Relaxed structures: ScAgTe2

One point defect at a time was put into ScAgTe2: Ag vacancy; Sc-on-Ag antisite; Te vacancy (4-fold site). The perfect cell has 28 atoms. Its lattice was held, and the atoms relaxed.

ScAgTe2 (R3m), relaxed in r2SCAN+rVV10:
{"group": "R3m", "cell": {"a": 4.229, "c": 22.275}, "sites": [["Ag", "3a", 0, 0, 0.0009], ["Sc", "3a", 0, 0, 0.1434], ["Te", "3a", 0, 0, 0.3992], ["Te", "3a", 0, 0, 0.8799]]}

A neutral Ag vacancy in ScAgTe2 (R3m), 28-atom cell, relaxed in r2SCAN:
{"group": "R3", "cell": {"a": 11.274, "c": 22.337}, "sites": [["Ag", "9b", 0.0555, 0.8113, 0.951], ["Ag", "9b", 0.1412, 0.4255, 0.2837], ["Sc", "3a", 0, 0, 0.1435], ["Sc", "9b", 0.0539, 0.8132, 0.8094], ["Sc", "9b", 0.1446, 0.4326, 0.1418], ["Te", "3a", 0, 0, 0.4055], ["Te", "3a", 0, 0, 0.8878], ["Te", "9b", 0.048, 0.8095, 0.0731], ["Te", "9b", 0.0485, 0.8082, 0.5544], ["Te", "9b", 0.1453, 0.4339, 0.8859], ["Te", "9b", 0.1463, 0.4283, 0.4059]]}

A neutral Ag vacancy in ScAgTe2 (R3m), 28-atom cell, relaxed in PBEsol:
{"group": "R3", "cell": {"a": 11.133, "c": 21.957}, "sites": [["Ag", "9b", 0.0566, 0.8117, 0.9498], ["Ag", "9b", 0.1415, 0.4254, 0.2827], ["Sc", "3a", 0, 0, 0.1424], ["Sc", "9b", 0.0546, 0.8136, 0.81], ["Sc", "9b", 0.1443, 0.4323, 0.1425], ["Te", "3a", 0, 0, 0.4052], ["Te", "3a", 0, 0, 0.8892], ["Te", "9b", 0.0482, 0.8085, 0.0722], ["Te", "9b", 0.0491, 0.8081, 0.5556], ["Te", "9b", 0.1467, 0.4282, 0.4054], ["Te", "9b", 0.1472, 0.4371, 0.887]]}

A neutral Ag vacancy in ScAgTe2 (R3m), 28-atom cell, relaxed in r2SCAN+rVV10:
{"group": "R3", "cell": {"a": 11.189, "c": 22.275}, "sites": [["Ag", "9b", 0.056, 0.8113, 0.2368], ["Ag", "9b", 0.1414, 0.4258, 0.5697], ["Sc", "3a", 0, 0, 0.4289], ["Sc", "9b", 0.0543, 0.8133, 0.0955], ["Sc", "9b", 0.1451, 0.433, 0.4274], ["Te", "3a", 0, 0, 0.1741], ["Te", "3a", 0, 0, 0.6894], ["Te", "9b", 0.0477, 0.8091, 0.3583], ["Te", "9b", 0.0486, 0.8084, 0.8402], ["Te", "9b", 0.146, 0.4355, 0.1722], ["Te", "9b", 0.1466, 0.4285, 0.6913]]}

A neutral Sc-on-Ag antisite in ScAgTe2 (R3m), 28-atom cell, relaxed in r2SCAN:
{"group": "R3", "cell": {"a": 11.274, "c": 22.337}, "sites": [["Ag", "9b", 0.0454, 0.8079, 0.951], ["Ag", "9b", 0.1435, 0.4291, 0.2856], ["Sc", "3a", 0, 0, 0.1363], ["Sc", "3a", 0, 0, 0.2813], ["Sc", "9b", 0.0412, 0.8073, 0.809], ["Sc", "9b", 0.1449, 0.4292, 0.1434], ["Te", "3a", 0, 0, 0.4063], ["Te", "3a", 0, 0, 0.8873], ["Te", "9b", 0.0479, 0.8055, 0.0722], ["Te", "9b", 0.0483, 0.8114, 0.5536], ["Te", "9b", 0.1397, 0.4282, 0.407], ["Te", "9b", 0.1453, 0.4316, 0.8866]]}

A neutral Sc-on-Ag antisite in ScAgTe2 (R3m), 28-atom cell, relaxed in PBEsol:
{"group": "R3", "cell": {"a": 11.133, "c": 21.957}, "sites": [["Ag", "9b", 0.0486, 0.8072, 0.9501], ["Ag", "9b", 0.1412, 0.4235, 0.2845], ["Sc", "3a", 0, 0, 0.1347], ["Sc", "3a", 0, 0, 0.2819], ["Sc", "9b", 0.0392, 0.8077, 0.8095], ["Sc", "9b", 0.1452, 0.4298, 0.1444], ["Te", "3a", 0, 0, 0.4071], ["Te", "3a", 0, 0, 0.8896], ["Te", "9b", 0.0479, 0.8037, 0.0718], ["Te", "9b", 0.0495, 0.8126, 0.5554], ["Te", "9b", 0.1383, 0.4277, 0.4062], ["Te", "9b", 0.1468, 0.4324, 0.8858]]}

A neutral Sc-on-Ag antisite in ScAgTe2 (R3m), 28-atom cell, relaxed in r2SCAN+rVV10:
{"group": "R3", "cell": {"a": 11.189, "c": 22.275}, "sites": [["Ag", "9b", 0.0459, 0.8079, 0.2368], ["Ag", "9b", 0.1431, 0.4283, 0.5713], ["Sc", "3a", 0, 0, 0.422], ["Sc", "3a", 0, 0, 0.5676], ["Sc", "9b", 0.0412, 0.8075, 0.0948], ["Sc", "9b", 0.1446, 0.429, 0.4293], ["Te", "3a", 0, 0, 0.1734], ["Te", "3a", 0, 0, 0.692], ["Te", "9b", 0.0479, 0.8054, 0.3576], ["Te", "9b", 0.0485, 0.8115, 0.8396], ["Te", "9b", 0.1396, 0.4282, 0.6922], ["Te", "9b", 0.1454, 0.4315, 0.1722]]}

A neutral Te vacancy (4-fold site) in ScAgTe2 (R3m), 28-atom cell, relaxed in r2SCAN:
{"group": "R3", "cell": {"a": 11.274, "c": 22.337}, "sites": [["Ag", "3a", 0, 0, 0.8348], ["Ag", "9b", 0.0508, 0.8096, 0.3741], ["Ag", "9b", 0.1411, 0.4266, 0.7082], ["Sc", "3a", 0, 0, 0.5655], ["Sc", "9b", 0.053, 0.8125, 0.2328], ["Sc", "9b", 0.1357, 0.4211, 0.5697], ["Te", "3a", 0, 0, 0.3102], ["Te", "9b", 0.0477, 0.8097, 0.9761], ["Te", "9b", 0.0513, 0.8084, 0.4961], ["Te", "9b", 0.1446, 0.4243, 0.8297], ["Te", "9b", 0.148, 0.4356, 0.3104]]}

A neutral Te vacancy (4-fold site) in ScAgTe2 (R3m), 28-atom cell, relaxed in PBEsol:
{"group": "R3", "cell": {"a": 11.133, "c": 21.957}, "sites": [["Ag", "3a", 0, 0, 0.8384], ["Ag", "9b", 0.0512, 0.8088, 0.3726], ["Ag", "9b", 0.1411, 0.4258, 0.7071], ["Sc", "3a", 0, 0, 0.5642], ["Sc", "9b", 0.053, 0.8125, 0.2335], ["Sc", "9b", 0.1339, 0.4187, 0.57], ["Te", "3a", 0, 0, 0.3118], ["Te", "9b", 0.0481, 0.8102, 0.9769], ["Te", "9b", 0.0512, 0.8075, 0.495], ["Te", "9b", 0.1453, 0.425, 0.829], ["Te", "9b", 0.1507, 0.439, 0.3117]]}

A neutral Te vacancy (4-fold site) in ScAgTe2 (R3m), 28-atom cell, relaxed in r2SCAN+rVV10:
{"group": "R3", "cell": {"a": 11.189, "c": 22.275}, "sites": [["Ag", "3a", 0, 0, 0.5473], ["Ag", "9b", 0.0519, 0.8102, 0.0884], ["Ag", "9b", 0.1412, 0.427, 0.4227], ["Sc", "3a", 0, 0, 0.2794], ["Sc", "9b", 0.0536, 0.8127, 0.9474], ["Sc", "9b", 0.1367, 0.4221, 0.2839], ["Te", "3a", 0, 0, 0.0249], ["Te", "9b", 0.0478, 0.8097, 0.6908], ["Te", "9b", 0.0515, 0.8082, 0.2099], ["Te", "9b", 0.1448, 0.4241, 0.5438], ["Te", "9b", 0.1486, 0.4372, 0.0252]]}
